Computed properties of Ir2Co8Ni (C2/m)

This crystal was derived from Rh2Co8Ni (C2/m) by replacing Rh by Ir.

r2SCAN: meta-GGA DFT (our DFT code), gave the structure
HSE06: hybrid DFT (our DFT code), at the r2SCAN geometry
PBEsol: plane-wave DFT (our DFT code), relaxed for itself

Computing times, on virtual CPUs of a shared AMD EPYC server
Method | k-points | One run
r2SCAN (our DFT code) | 9×6×9 | 4.1 min on 2 CPUs
r2SCAN (VASP) | 9×6×9 | not given
PBEsol (our DFT code) | 9×6×9 | 2.4 min on 2 CPUs
r2SCAN+rVV10 (our DFT code) | 9×6×9 | 2.5 min on 2 CPUs
HSE06 (our DFT code) | 9×6×9 | 2.9 min on 16 CPUs
One run is the wall time to compute the 11-atom cell from scratch, at fixed geometry with those k-points, plus any analysis of its bands, orbitals and charges, which differs between methods.

r2SCAN tends to overstate a metal's moments. HSE06 tends to make a metal's bands too wide and its moments too large, so a GGA is often nearer to measurement. The density of states is a broadened average over interpolated bands, and can be 20% or more from the value at the Fermi level itself. Bulk Ir2Co8Ni was computed with parallel spins. At its relaxed geometry under PBEsol, the lower of two antiparallel starts ends within 15 meV per magnetic atom, so the true order is left open. That test may not hold for r2SCAN, which finds much larger moments.

The crystal is monoclinic (C2/m). Its primitive cell in POSCAR format:
Ir2Co8Ni
1.0
0 3.64 0
-1.5988 0 5.5026
6.384 -1.82 -0.09
Co Ni Ir
8 1 2
Direct
0.0848 0.4436 0.1695
0.9152 0.5564 0.8305
0.1763 0.9075 0.3527
0.8237 0.0925 0.6473
0.3676 0.8301 0.7351
0.6324 0.1699 0.2649
0.4585 0.2698 0.9171
0.5415 0.7302 0.0829
0 0 0
0.2752 0.3576 0.5505
0.7248 0.6424 0.4495

Formation energy (eV/atom): r2SCAN gives 0.013, PBEsol gives 0.046
Spin moment per atom (μB): r2SCAN gives 1.57, HSE06 gives 1.67, PBEsol gives 1.22
Volume per atom (Å³): r2SCAN gives 11.58, PBEsol gives 11.14
Density of states within 0.4 eV of E_F (states/eV per atom): r2SCAN gives 0.93, HSE06 gives 0.38, PBEsol gives 1.35

It has no band gap in r2SCAN, and the states at the Fermi level are mainly Co d. It has none in HSE06 either.

At 0 K, the machine-learned potential PET-OMat-S finds no imaginary vibration in a supercell of 22 atoms.